Relaxed structures: PtZrSnSe6

The Zr and Pt atoms of PtZrSnSe6 were arranged in different patterns on the sites that they share. All patterns used one cell of 18 atoms with 4 of these sites, and the atoms and the lattice relaxed.

PtZrSnSe6 (P-31c), unstable to distortion according to a learned potential, relaxed in rev-vdW-DF2 (VASP):
{"group": "P-31c", "cell": {"a": 6.509, "c": 12.16}, "sites": [["Pt", "2c", "1/3", "2/3", 0.25], ["Se", "12i", 0.0208, 0.3553, 0.1224], ["Sn", "2a", 0, 0, 0.25], ["Zr", "2d", "1/3", "2/3", 0.75]]}

PtZrSnSe6 (P-31m), relaxed in rev-vdW-DF2 (VASP):
{"group": "P-31m", "cell": {"a": 6.611, "c": 11.473}, "sites": [["Pt", "2d", "1/3", "2/3", 0.5], ["Se", "6k", 0, 0.3414, 0.8603], ["Se", "6k", 0, 0.3574, 0.3794], ["Sn", "1a", 0, 0, 0], ["Sn", "1b", 0, 0, 0.5], ["Zr", "2c", "1/3", "2/3", 0]]}
